Trigonal SbNbP2Cl2 from first principles

The starting structure is that of WS2 (P6_3/mmc), with S replaced by equal parts of P and Cl and W replaced by equal parts of Sb and Nb in one ordered arrangement.

We optimised the atoms and lattice with plane-wave PBE+D3(BJ) in VASP, keeping the symmetry.

Computing times, on virtual CPUs of a shared server
Method | k-points | One run
PBE+D3(BJ) (VASP) | 12×12×3 | 2.7 min on 1 CPU
r2SCAN (VASP) | 12×12×3 | 6.2 min on 2 CPUs
One run is the wall time to compute the 6-atom cell from scratch, at fixed geometry with those k-points, plus any analysis of its bands, orbitals and charges, which differs between methods.

A machine-learned potential finds that this structure, once disturbed, distorts and gains at least 158 meV per atom. The density of states is a broadened average over interpolated bands, and can be 20% or more from the value at the Fermi level itself. The formation energy's elemental references include orthorhombic P.

Method | Formation energy (eV/atom) | Volume per atom (Å³) | Density of states at E_F (states/eV per atom)
PBE+D3(BJ) | −0.311 | 21.39 | 0.54

It has no band gap in PBE+D3(BJ), and the states at the Fermi level are mainly Nb d and P p.

The crystal is trigonal (P3m1). Its primitive cell in fractional coordinates:
a, b, c = 3.471, 3.471, 12.303 Å; α, β, γ = 90°, 90°, 120°
P 0.3333 0.6667 0.88
P 0.6667 0.3333 0.3869
Cl 0.3333 0.6667 0.6265
Cl 0.6667 0.3333 0.0832
Nb 0.6667 0.3333 0.7643
Sb 0.3333 0.6667 0.259